Relaxed structures: Ti3Ir2CoAl3

In Ti3Ir2CoAl3, every Ir atom was replaced by Ru, Rh or Pt. Each began in the structure of Ti3Ir2CoAl3, and the atoms and the lattice relaxed within its symmetry.

Ti3Ir2CoAl3 (P-62m), spin-polarized, relaxed in optB88-vdW (VASP):
{"group": "P-62m", "cell": {"a": 7.149, "c": 3.008}, "sites": [["Al", "3g", 0, 0.2673, 0.5], ["Co", "1a", 0, 0, 0], ["Ir", "2d", "1/3", "2/3", 0.5], ["Ti", "3f", 0, 0.6156, 0]]}

Ti3Ir2CoAl3 (P-62m), spin-polarized, relaxed in r2SCAN+rVV10 (our DFT code):
{"group": "P-62m", "cell": {"a": 7.114, "c": 2.985}, "sites": [["Al", "3g", 0, 0.2673, 0.5], ["Co", "1a", 0, 0, 0], ["Ir", "2d", "1/3", "2/3", 0.5], ["Ti", "3f", 0, 0.6153, 0]]}

Ti3Ir2CoAl3 (P-62m), spin-polarized, relaxed in mBEEF (VASP):
{"group": "P-62m", "cell": {"a": 7.084, "c": 2.975}, "sites": [["Al", "3g", 0, 0.2667, 0.5], ["Co", "1a", 0, 0, 0], ["Ir", "2d", "1/3", "2/3", 0.5], ["Ti", "3f", 0, 0.6134, 0]]}

Ti3Ir2CoAl3 (P-62m), spin-polarized, relaxed in HISS (our DFT code):
{"group": "P-62m", "cell": {"a": 7.106, "c": 2.975}, "sites": [["Al", "3g", 0, 0.2669, 0.5], ["Co", "1a", 0, 0, 0], ["Ir", "2d", "1/3", "2/3", 0.5], ["Ti", "3f", 0, 0.612, 0]]}

Ti3Ir2CoAl3 (P-62m), spin-polarized, relaxed in LDA (SIESTA):
{"group": "P-62m", "cell": {"a": 7.069, "c": 2.925}, "sites": [["Al", "3g", 0, 0.2686, 0.5], ["Co", "1a", 0, 0, 0], ["Ir", "2d", "1/3", "2/3", 0.5], ["Ti", "3f", 0, 0.6165, 0]]}

Ti3Ru2CoAl3 (P-62m), relaxed in PBEsol (our DFT code):
{"group": "P-62m", "cell": {"a": 7.044, "c": 2.997}, "sites": [["Al", "3g", 0, 0.2659, 0.5], ["Co", "1a", 0, 0, 0], ["Ru", "2d", "1/3", "2/3", 0.5], ["Ti", "3f", 0, 0.6103, 0]]}

Ti3Ru2CoAl3 (P-62m), relaxed in optB88-vdW (VASP):
{"group": "P-62m", "cell": {"a": 7.08, "c": 3.043}, "sites": [["Al", "3g", 0, 0.2639, 0.5], ["Co", "1a", 0, 0, 0], ["Ru", "2d", "1/3", "2/3", 0.5], ["Ti", "3f", 0, 0.609, 0]]}

Ti3Ru2CoAl3 (P-62m), relaxed in r2SCAN+rVV10 (our DFT code):
{"group": "P-62m", "cell": {"a": 7.065, "c": 3.004}, "sites": [["Al", "3g", 0, 0.2653, 0.5], ["Co", "1a", 0, 0, 0], ["Ru", "2d", "1/3", "2/3", 0.5], ["Ti", "3f", 0, 0.6099, 0]]}

Ti3Ru2CoAl3 (P-62m), relaxed in mBEEF (VASP):
{"group": "P-62m", "cell": {"a": 7.044, "c": 3.003}, "sites": [["Al", "3g", 0, 0.2644, 0.5], ["Co", "1a", 0, 0, 0], ["Ru", "2d", "1/3", "2/3", 0.5], ["Ti", "3f", 0, 0.6082, 0]]}

Ti3Ru2CoAl3 (P-62m), relaxed in HSE06 (our DFT code):
{"group": "P-62m", "cell": {"a": 7.053, "c": 3.007}, "sites": [["Al", "3g", 0, 0.2625, 0.5], ["Co", "1a", 0, 0, 0], ["Ru", "2d", "1/3", "2/3", 0.5], ["Ti", "3f", 0, 0.6056, 0]]}

Ti3Rh2CoAl3 (P-62m), spin-polarized, relaxed in PBEsol (our DFT code):
{"group": "P-62m", "cell": {"a": 7.093, "c": 2.956}, "sites": [["Al", "3g", 0, 0.2703, 0.5], ["Co", "1a", 0, 0, 0], ["Rh", "2d", "1/3", "2/3", 0.5], ["Ti", "3f", 0, 0.6166, 0]]}

Ti3Rh2CoAl3 (P-62m), spin-polarized, relaxed in optB88-vdW (VASP):
{"group": "P-62m", "cell": {"a": 7.12, "c": 3.015}, "sites": [["Al", "3g", 0, 0.2679, 0.5], ["Co", "1a", 0, 0, 0], ["Rh", "2d", "1/3", "2/3", 0.5], ["Ti", "3f", 0, 0.6149, 0]]}

Ti3Rh2CoAl3 (P-62m), spin-polarized, relaxed in r2SCAN+rVV10 (our DFT code):
{"group": "P-62m", "cell": {"a": 7.091, "c": 2.991}, "sites": [["Al", "3g", 0, 0.268, 0.5], ["Co", "1a", 0, 0, 0], ["Rh", "2d", "1/3", "2/3", 0.5], ["Ti", "3f", 0, 0.6148, 0]]}

Ti3Rh2CoAl3 (P-62m), spin-polarized, relaxed in mBEEF (VASP):
{"group": "P-62m", "cell": {"a": 7.069, "c": 2.992}, "sites": [["Al", "3g", 0, 0.2668, 0.5], ["Co", "1a", 0, 0, 0], ["Rh", "2d", "1/3", "2/3", 0.5], ["Ti", "3f", 0, 0.6135, 0]]}

Ti3Rh2CoAl3 (P-62m), spin-polarized, relaxed in HSE06 (our DFT code):
{"group": "P-62m", "cell": {"a": 7.099, "c": 2.989}, "sites": [["Al", "3g", 0, 0.2677, 0.5], ["Co", "1a", 0, 0, 0], ["Rh", "2d", "1/3", "2/3", 0.5], ["Ti", "3f", 0, 0.6132, 0]]}

Ti3Pt2CoAl3 (P-62m), relaxed in PBEsol (our DFT code):
{"group": "P-62m", "cell": {"a": 6.96, "c": 3.18}, "sites": [["Al", "3g", 0, 0.2591, 0.5], ["Co", "1a", 0, 0, 0], ["Pt", "2d", "1/3", "2/3", 0.5], ["Ti", "3f", 0, 0.6166, 0]]}

Ti3Pt2CoAl3 (P-62m), relaxed in optB88-vdW (VASP):
{"group": "P-62m", "cell": {"a": 6.982, "c": 3.25}, "sites": [["Al", "3g", 0, 0.2575, 0.5], ["Co", "1a", 0, 0, 0], ["Pt", "2d", "1/3", "2/3", 0.5], ["Ti", "3f", 0, 0.6171, 0]]}

Ti3Pt2CoAl3 (P-62m), relaxed in r2SCAN+rVV10 (our DFT code):
{"group": "P-62m", "cell": {"a": 6.958, "c": 3.206}, "sites": [["Al", "3g", 0, 0.2573, 0.5], ["Co", "1a", 0, 0, 0], ["Pt", "2d", "1/3", "2/3", 0.5], ["Ti", "3f", 0, 0.6156, 0]]}

Ti3Pt2CoAl3 (P-62m), relaxed in mBEEF (VASP):
{"group": "P-62m", "cell": {"a": 6.914, "c": 3.217}, "sites": [["Al", "3g", 0, 0.2562, 0.5], ["Co", "1a", 0, 0, 0], ["Pt", "2d", "1/3", "2/3", 0.5], ["Ti", "3f", 0, 0.6127, 0]]}

Ti3Pt2CoAl3 (P-62m), relaxed in HSE06 (our DFT code):
{"group": "P-62m", "cell": {"a": 6.958, "c": 3.201}, "sites": [["Al", "3g", 0, 0.2563, 0.5], ["Co", "1a", 0, 0, 0], ["Pt", "2d", "1/3", "2/3", 0.5], ["Ti", "3f", 0, 0.6162, 0]]}

Ti3Pt2CoAl3 (P-62m), relaxed in HISS (our DFT code):
{"group": "P-62m", "cell": {"a": 6.933, "c": 3.196}, "sites": [["Al", "3g", 0, 0.2547, 0.5], ["Co", "1a", 0, 0, 0], ["Pt", "2d", "1/3", "2/3", 0.5], ["Ti", "3f", 0, 0.6134, 0]]}

Ti3Pt2CoAl3 (P-62m), relaxed in LDA (SIESTA):
{"group": "P-62m", "cell": {"a": 6.908, "c": 3.154}, "sites": [["Al", "3g", 0, 0.2575, 0.5], ["Co", "1a", 0, 0, 0], ["Pt", "2d", "1/3", "2/3", 0.5], ["Ti", "3f", 0, 0.6153, 0]]}
